Tetragonal Lu8O8STe3 from first principles

The starting structure is that of La8O8SeTe3 (P4/mmm), with Se replaced by S and La replaced by Lu.

How was it computed?
We optimised the atoms and lattice with plane-wave PBEsol in VASP, keeping the symmetry. We then ran mBJ (VASP) on the result. For comparison we relaxed it with the machine-learned potential MACE-MPA-0.

Computing times, on virtual CPUs of a shared server
Method | k-points | One run
PBEsol (VASP) | 5×5×1 | 95 s on 8 CPUs
mBJ (VASP) | 5×5×1 | 12 min on 4 CPUs
MACE-MPA-0 | n/a | under 1 s on 1 CPU
One run is the wall time to compute the 20-atom cell from scratch, at fixed geometry with those k-points, plus any analysis of its bands, orbitals and charges, which differs between methods.

A machine-learned potential finds that this structure, once disturbed, distorts and gains at least 42 meV per atom. Spin-orbit coupling is left out of the properties listed below, though the crystal holds Te. The formation energy's elemental references include the S8 molecule. PBEsol (VASP): With the Lu_3 pseudopotential, Lu's bonds to O and F come out up to about 1% shorter than in all-electron runs with the same functional, and volumes up to 4% smaller.

What does the calculation predict?
Band gap (eV): PBEsol gives 0.58, mBJ gives 1.51
Formation energy (eV/atom): PBEsol gives −3.114, MACE-MPA-0 gives −3.087
Volume per atom (Å³): PBEsol gives 16.85, MACE-MPA-0 gives 17.11
Harmonic-mean electron mass (m_e): mBJ gives 1.092

In PBEsol the gap is indirect; the valence edge is mainly Te p; the conduction edge is mainly Lu p and Lu d.

What is known of its stability?
At 0 K, MACE-MPA-0 finds it unstable, with imaginary vibration at the zone centre (down to 94i cm⁻¹).

Where are the atoms?
The crystal is tetragonal (P4/mmm). Its primitive cell in fractional coordinates:
a, b, c = 3.766, 3.766, 23.764 Å; α, β, γ = 90°, 90°, 90°
O 0.5 0 0.1188
O 0 0.5 0.3729
O 0.5 0 0.6271
O 0 0.5 0.8812
O 0 0.5 0.1188
O 0.5 0 0.3729
O 0 0.5 0.6271
O 0.5 0 0.8812
S 0 0 0
Te 0.5 0.5 0.2458
Te 0 0 0.5
Te 0.5 0.5 0.7542
Lu 0.5 0.5 0.0747
Lu 0 0 0.3286
Lu 0.5 0.5 0.5828
Lu 0 0 0.837
Lu 0 0 0.163
Lu 0.5 0.5 0.4172
Lu 0 0 0.6714
Lu 0.5 0.5 0.9253